Relaxed structures: In2CTe

A uniaxial stress strained In2CTe along [0001]. Positive strain is tensile. Indices refer to the conventional cell of the ordered crystal (R3m). The atoms and the rest of the lattice relaxed, so that the only stress is the imposed one.

In2CTe (R3m), relaxed in PBE (GPAW):
{"group": "R3m", "cell": {"a": 4.0, "c": 22.035}, "sites": [["C", "3a", 0, 0, 0.6269], ["In", "3a", 0, 0, 0.5272], ["In", "3a", 0, 0, 0.9759], ["Te", "3a", 0, 0, 0.1201]]}

In2CTe (R3m), -0.75% uniaxial strain along [0001], relaxed in PBE (GPAW):
{"group": "R3m", "cell": {"a": 4.005, "c": 21.879}, "sites": [["C", "3a", 0, 0, 0.3728], ["In", "3a", 0, 0, 0.0239], ["In", "3a", 0, 0, 0.473], ["Te", "3a", 0, 0, 0.8803]]}

In2CTe (R3m), +0.75% uniaxial strain along [0001], relaxed in PBE (GPAW):
{"group": "R3m", "cell": {"a": 3.996, "c": 22.21}, "sites": [["C", "3a", 0, 0, 0.6265], ["In", "3a", 0, 0, 0.5274], ["In", "3a", 0, 0, 0.9755], ["Te", "3a", 0, 0, 0.1206]]}

In2CTe (R3m), +1.5% uniaxial strain along [0001], relaxed in PBE (GPAW):
{"group": "R3m", "cell": {"a": 3.992, "c": 22.375}, "sites": [["C", "3a", 0, 0, 0.6262], ["In", "3a", 0, 0, 0.5276], ["In", "3a", 0, 0, 0.9751], ["Te", "3a", 0, 0, 0.1211]]}

In2CTe (R3m), +1.5% uniaxial strain along [0001], other dimensions held, relaxed in PBE (GPAW):
{"group": "R3m", "cell": {"a": 4.0, "c": 22.375}, "sites": [["C", "3a", 0, 0, 0.3738], ["In", "3a", 0, 0, 0.025], ["In", "3a", 0, 0, 0.4724], ["Te", "3a", 0, 0, 0.8788]]}
